Relaxed structures: PbTiO3

Hydrostatic pressure was applied to PbTiO3. The atoms and the lattice relaxed at each pressure.

PbTiO3 (Pm-3m), at 2.5 GPa, relaxed in PBE (VASP):
{"group": "Pm-3m", "cell": {"a": 3.95}, "sites": [["O", "3c", 0, 0.5, 0.5], ["Pb", "1a", 0, 0, 0], ["Ti", "1b", 0.5, 0.5, 0.5]]}

PbTiO3 (Pm-3m), at 5 GPa, relaxed in PBE (VASP):
{"group": "Pm-3m", "cell": {"a": 3.933}, "sites": [["O", "3c", 0, 0.5, 0.5], ["Pb", "1a", 0, 0, 0], ["Ti", "1b", 0.5, 0.5, 0.5]]}

PbTiO3 (Pm-3m), at 7.5 GPa, relaxed in PBE (VASP):
{"group": "Pm-3m", "cell": {"a": 3.916}, "sites": [["O", "3c", 0, 0.5, 0.5], ["Pb", "1a", 0, 0, 0], ["Ti", "1b", 0.5, 0.5, 0.5]]}
